Relaxed structures: CoGe2

Biaxial strain was applied to CoGe2 in the (001) plane. Positive strain is tensile. The atoms and the rest of the lattice relaxed, so that the only stress is the imposed one.

CoGe2 (P42/mnm), relaxed in AM05 (VASP):
{"group": "P4_2/mnm", "cell": {"a": 5.648, "c": 3.053}, "sites": [["Co", "2a", 0, 0, 0], ["Ge", "4f", 0.2159, 0.7841, 0.5]]}

CoGe2 (P42/mnm), relaxed in HSEsol+SOC (our DFT code):
{"group": "P4_2/mnm", "cell": {"a": 5.59, "c": 3.037}, "sites": [["Co", "2a", 0, 0, 0], ["Ge", "4f", 0.2151, 0.7849, 0.5]]}

CoGe2 (P42/mnm), +1% biaxial strain in the (001) plane, relaxed in r2SCAN (our DFT code):
{"group": "P4_2/mnm", "cell": {"a": 5.695, "c": 3.084}, "sites": [["Co", "2a", 0, 0, 0], ["Ge", "4f", 0.2149, 0.7851, 0.5]]}

CoGe2 (P42/mnm), +1% biaxial strain in the (001) plane, relaxed in PBEsol (Quantum ESPRESSO):
{"group": "P4_2/mnm", "cell": {"a": 5.7, "c": 3.032}, "sites": [["Co", "2a", 0, 0, 0], ["Ge", "4f", 0.2165, 0.7835, 0.5]]}

CoGe2 (P42/mnm), +1% biaxial strain in the (001) plane, relaxed in AM05 (VASP):
{"group": "P4_2/mnm", "cell": {"a": 5.705, "c": 3.021}, "sites": [["Co", "2a", 0, 0, 0], ["Ge", "4f", 0.2168, 0.7832, 0.5]]}

CoGe2 (P42/mnm), +1% biaxial strain in the (001) plane, relaxed in HSE06 (our DFT code):
{"group": "P4_2/mnm", "cell": {"a": 5.693, "c": 3.03}, "sites": [["Co", "2a", 0, 0, 0], ["Ge", "4f", 0.2162, 0.7838, 0.5]]}

CoGe2 (P42/mnm), +1% biaxial strain in the (001) plane, relaxed in HSEsol+SOC (our DFT code):
{"group": "P4_2/mnm", "cell": {"a": 5.645, "c": 3.001}, "sites": [["Co", "2a", 0, 0, 0], ["Ge", "4f", 0.2162, 0.7838, 0.5]]}

CoGe2 (P42/mnm), +2% biaxial strain in the (001) plane, relaxed in r2SCAN (our DFT code):
{"group": "P4_2/mnm", "cell": {"a": 5.751, "c": 3.053}, "sites": [["Co", "2a", 0, 0, 0], ["Ge", "4f", 0.2157, 0.7843, 0.5]]}

CoGe2 (P42/mnm), +2% biaxial strain in the (001) plane, relaxed in PBEsol (Quantum ESPRESSO):
{"group": "P4_2/mnm", "cell": {"a": 5.756, "c": 3.001}, "sites": [["Co", "2a", 0, 0, 0], ["Ge", "4f", 0.2174, 0.7826, 0.5]]}

CoGe2 (P42/mnm), +2% biaxial strain in the (001) plane, relaxed in AM05 (VASP):
{"group": "P4_2/mnm", "cell": {"a": 5.761, "c": 2.99}, "sites": [["Co", "2a", 0, 0, 0], ["Ge", "4f", 0.2177, 0.7823, 0.5]]}

CoGe2 (P42/mnm), +2% biaxial strain in the (001) plane, relaxed in HSE06 (our DFT code):
{"group": "P4_2/mnm", "cell": {"a": 5.75, "c": 3.001}, "sites": [["Co", "2a", 0, 0, 0], ["Ge", "4f", 0.2169, 0.7831, 0.5]]}

CoGe2 (P42/mnm), +2% biaxial strain in the (001) plane, relaxed in HSEsol+SOC (our DFT code):
{"group": "P4_2/mnm", "cell": {"a": 5.701, "c": 2.971}, "sites": [["Co", "2a", 0, 0, 0], ["Ge", "4f", 0.217, 0.783, 0.5]]}

CoGe2 (P42/mnm), +3% biaxial strain in the (001) plane, relaxed in r2SCAN (our DFT code):
{"group": "P4_2/mnm", "cell": {"a": 5.808, "c": 3.023}, "sites": [["Co", "2a", 0, 0, 0], ["Ge", "4f", 0.2164, 0.7836, 0.5]]}

CoGe2 (P42/mnm), +3% biaxial strain in the (001) plane, relaxed in PBEsol (Quantum ESPRESSO):
{"group": "P4_2/mnm", "cell": {"a": 5.812, "c": 2.966}, "sites": [["Co", "2a", 0, 0, 0], ["Ge", "4f", 0.2184, 0.7816, 0.5]]}

CoGe2 (P42/mnm), +3% biaxial strain in the (001) plane, relaxed in AM05 (VASP):
{"group": "P4_2/mnm", "cell": {"a": 5.818, "c": 2.957}, "sites": [["Co", "2a", 0, 0, 0], ["Ge", "4f", 0.2187, 0.7813, 0.5]]}

CoGe2 (P42/mnm), +3% biaxial strain in the (001) plane, relaxed in HSE06 (our DFT code):
{"group": "P4_2/mnm", "cell": {"a": 5.806, "c": 2.966}, "sites": [["Co", "2a", 0, 0, 0], ["Ge", "4f", 0.2179, 0.7821, 0.5]]}

CoGe2 (P42/mnm), +3% biaxial strain in the (001) plane, relaxed in HSEsol+SOC (our DFT code):
{"group": "P4_2/mnm", "cell": {"a": 5.757, "c": 2.935}, "sites": [["Co", "2a", 0, 0, 0], ["Ge", "4f", 0.218, 0.782, 0.5]]}

CoGe2 (P42/mnm), +3% biaxial strain in the (001) plane, other dimensions held, relaxed in r2SCAN (our DFT code):
{"group": "P4_2/mnm", "cell": {"a": 5.808, "c": 3.118}, "sites": [["Co", "2a", 0, 0, 0], ["Ge", "4f", 0.2143, 0.7857, 0.5]]}

CoGe2 (P42/mnm), +3% biaxial strain in the (001) plane, other dimensions held, relaxed in PBEsol (Quantum ESPRESSO):
{"group": "P4_2/mnm", "cell": {"a": 5.812, "c": 3.065}, "sites": [["Co", "2a", 0, 0, 0], ["Ge", "4f", 0.2159, 0.7841, 0.5]]}

CoGe2 (P42/mnm), +3% biaxial strain in the (001) plane, other dimensions held, relaxed in AM05 (VASP):
{"group": "P4_2/mnm", "cell": {"a": 5.818, "c": 3.053}, "sites": [["Co", "2a", 0, 0, 0], ["Ge", "4f", 0.2163, 0.7837, 0.5]]}

CoGe2 (P42/mnm), +3% biaxial strain in the (001) plane, other dimensions held, relaxed in HSE06 (our DFT code):
{"group": "P4_2/mnm", "cell": {"a": 5.806, "c": 3.067}, "sites": [["Co", "2a", 0, 0, 0], ["Ge", "4f", 0.2156, 0.7844, 0.5]]}

CoGe2 (P42/mnm), +3% biaxial strain in the (001) plane, other dimensions held, relaxed in HSEsol+SOC (our DFT code):
{"group": "P4_2/mnm", "cell": {"a": 5.757, "c": 3.038}, "sites": [["Co", "2a", 0, 0, 0], ["Ge", "4f", 0.2156, 0.7844, 0.5]]}
